Relaxed structures: ScN

A uniaxial stress strained ScN along [111]. Positive strain is tensile. The atoms and the rest of the lattice relaxed, so that the only stress is the imposed one.

ScN (Fm-3m), relaxed in SOGGA (VASP):
{"group": "Fm-3m", "cell": {"a": 4.465}, "sites": [["N", "4b", 0, 0, 0.5], ["Sc", "4a", 0, 0, 0]]}

ScN (Fm-3m), relaxed in HSEsol (VASP):
{"group": "Fm-3m", "cell": {"a": 4.468}, "sites": [["N", "4b", 0, 0, 0.5], ["Sc", "4a", 0, 0, 0]]}

ScN (Fm-3m), +1.5% uniaxial strain along [111], relaxed in HSE06 (our DFT code):
{"group": "R-3m", "cell": {"a": 3.167, "c": 7.891}, "sites": [["N", "3b", 0, 0, 0.5], ["Sc", "3a", 0, 0, 0]]}

ScN (Fm-3m), +1.5% uniaxial strain along [111], relaxed in PBEsol (VASP):
{"group": "R-3m", "cell": {"a": 3.154, "c": 7.863}, "sites": [["N", "3b", 0, 0, 0.5], ["Sc", "3a", 0, 0, 0]]}

ScN (Fm-3m), +1.5% uniaxial strain along [111], relaxed in r2SCAN (our DFT code):
{"group": "R-3m", "cell": {"a": 3.173, "c": 7.908}, "sites": [["N", "3b", 0, 0, 0.5], ["Sc", "3a", 0, 0, 0]]}

ScN (Fm-3m), +1.5% uniaxial strain along [111], relaxed in SOGGA (VASP):
{"group": "R-3m", "cell": {"a": 3.149, "c": 7.85}, "sites": [["N", "3b", 0, 0, 0.5], ["Sc", "3a", 0, 0, 0]]}

ScN (Fm-3m), +1.5% uniaxial strain along [111], relaxed in SCAN (VASP):
{"group": "R-3m", "cell": {"a": 3.174, "c": 7.9}, "sites": [["N", "3b", 0, 0, 0.5], ["Sc", "3a", 0, 0, 0]]}

ScN (Fm-3m), +1.5% uniaxial strain along [111], relaxed in HSEsol (VASP):
{"group": "R-3m", "cell": {"a": 3.151, "c": 7.854}, "sites": [["N", "3b", 0, 0, 0.5], ["Sc", "3a", 0, 0, 0]]}

ScN (Fm-3m), +1.5% uniaxial strain along [111], relaxed in LDA (CP2K):
{"group": "R-3m", "cell": {"a": 3.125, "c": 7.789}, "sites": [["N", "3b", 0, 0, 0.5], ["Sc", "3a", 0, 0, 0]]}

ScN (Fm-3m), +3% uniaxial strain along [111], relaxed in HSE06 (our DFT code):
{"group": "R-3m", "cell": {"a": 3.16, "c": 8.008}, "sites": [["N", "3b", 0, 0, 0.5], ["Sc", "3a", 0, 0, 0]]}

ScN (Fm-3m), +3% uniaxial strain along [111], relaxed in PBEsol (VASP):
{"group": "R-3m", "cell": {"a": 3.147, "c": 7.979}, "sites": [["N", "3b", 0, 0, 0.5], ["Sc", "3a", 0, 0, 0]]}

ScN (Fm-3m), +3% uniaxial strain along [111], relaxed in r2SCAN (our DFT code):
{"group": "R-3m", "cell": {"a": 3.166, "c": 8.025}, "sites": [["N", "3b", 0, 0, 0.5], ["Sc", "3a", 0, 0, 0]]}

ScN (Fm-3m), +3% uniaxial strain along [111], relaxed in SOGGA (VASP):
{"group": "R-3m", "cell": {"a": 3.141, "c": 7.966}, "sites": [["N", "3b", 0, 0, 0.5], ["Sc", "3a", 0, 0, 0]]}

ScN (Fm-3m), +3% uniaxial strain along [111], relaxed in SCAN (VASP):
{"group": "R-3m", "cell": {"a": 3.167, "c": 8.017}, "sites": [["N", "3b", 0, 0, 0.5], ["Sc", "3a", 0, 0, 0]]}

ScN (Fm-3m), +3% uniaxial strain along [111], relaxed in HSEsol (VASP):
{"group": "R-3m", "cell": {"a": 3.145, "c": 7.97}, "sites": [["N", "3b", 0, 0, 0.5], ["Sc", "3a", 0, 0, 0]]}

ScN (Fm-3m), +3% uniaxial strain along [111], relaxed in LDA (CP2K):
{"group": "R-3m", "cell": {"a": 3.117, "c": 7.905}, "sites": [["N", "3b", 0, 0, 0.5], ["Sc", "3a", 0, 0, 0]]}

ScN (Fm-3m), +4.5% uniaxial strain along [111], relaxed in HSE06 (our DFT code):
{"group": "R-3m", "cell": {"a": 3.155, "c": 8.125}, "sites": [["N", "3b", 0, 0, 0.5], ["Sc", "3a", 0, 0, 0]]}

ScN (Fm-3m), +4.5% uniaxial strain along [111], relaxed in PBEsol (VASP):
{"group": "R-3m", "cell": {"a": 3.14, "c": 8.095}, "sites": [["N", "3b", 0, 0, 0.5], ["Sc", "3a", 0, 0, 0]]}

ScN (Fm-3m), +4.5% uniaxial strain along [111], relaxed in r2SCAN (our DFT code):
{"group": "R-3m", "cell": {"a": 3.16, "c": 8.141}, "sites": [["N", "3b", 0, 0, 0.5], ["Sc", "3a", 0, 0, 0]]}

ScN (Fm-3m), +4.5% uniaxial strain along [111], relaxed in SOGGA (VASP):
{"group": "R-3m", "cell": {"a": 3.135, "c": 8.082}, "sites": [["N", "3b", 0, 0, 0.5], ["Sc", "3a", 0, 0, 0]]}

ScN (Fm-3m), +4.5% uniaxial strain along [111], relaxed in WC (GPAW):
{"group": "R-3m", "cell": {"a": 3.137, "c": 8.086}, "sites": [["N", "3b", 0, 0, 0.5], ["Sc", "3a", 0, 0, 0]]}

ScN (Fm-3m), +4.5% uniaxial strain along [111], relaxed in SCAN (VASP):
{"group": "R-3m", "cell": {"a": 3.162, "c": 8.134}, "sites": [["N", "3b", 0, 0, 0.5], ["Sc", "3a", 0, 0, 0]]}

ScN (Fm-3m), +4.5% uniaxial strain along [111], relaxed in HSEsol (VASP):
{"group": "R-3m", "cell": {"a": 3.139, "c": 8.086}, "sites": [["N", "3b", 0, 0, 0.5], ["Sc", "3a", 0, 0, 0]]}

ScN (Fm-3m), +4.5% uniaxial strain along [111], relaxed in LDA (CP2K):
{"group": "R-3m", "cell": {"a": 3.111, "c": 8.02}, "sites": [["N", "3b", 0, 0, 0.5], ["Sc", "3a", 0, 0, 0]]}

ScN (Fm-3m), +4.5% uniaxial strain along [111], other dimensions held, relaxed in HSE06 (our DFT code):
{"group": "R-3m", "cell": {"a": 3.174, "c": 8.125}, "sites": [["N", "3b", 0, 0, 0.5], ["Sc", "3a", 0, 0, 0]]}

ScN (Fm-3m), +4.5% uniaxial strain along [111], other dimensions held, relaxed in PBEsol (VASP):
{"group": "R-3m", "cell": {"a": 3.163, "c": 8.095}, "sites": [["N", "3b", 0, 0, 0.5], ["Sc", "3a", 0, 0, 0]]}

ScN (Fm-3m), +4.5% uniaxial strain along [111], other dimensions held, relaxed in r2SCAN (our DFT code):
{"group": "R-3m", "cell": {"a": 3.181, "c": 8.141}, "sites": [["N", "3b", 0, 0, 0.5], ["Sc", "3a", 0, 0, 0]]}

ScN (Fm-3m), +4.5% uniaxial strain along [111], other dimensions held, relaxed in SOGGA (VASP):
{"group": "R-3m", "cell": {"a": 3.157, "c": 8.082}, "sites": [["N", "3b", 0, 0, 0.5], ["Sc", "3a", 0, 0, 0]]}

ScN (Fm-3m), +4.5% uniaxial strain along [111], other dimensions held, relaxed in SCAN (VASP):
{"group": "R-3m", "cell": {"a": 3.178, "c": 8.134}, "sites": [["N", "3b", 0, 0, 0.5], ["Sc", "3a", 0, 0, 0]]}

ScN (Fm-3m), +4.5% uniaxial strain along [111], other dimensions held, relaxed in HSEsol (VASP):
{"group": "R-3m", "cell": {"a": 3.159, "c": 8.086}, "sites": [["N", "3b", 0, 0, 0.5], ["Sc", "3a", 0, 0, 0]]}

ScN (Fm-3m), +4.5% uniaxial strain along [111], other dimensions held, relaxed in LDA (CP2K):
{"group": "R-3m", "cell": {"a": 3.133, "c": 8.02}, "sites": [["N", "3b", 0, 0, 0.5], ["Sc", "3a", 0, 0, 0]]}
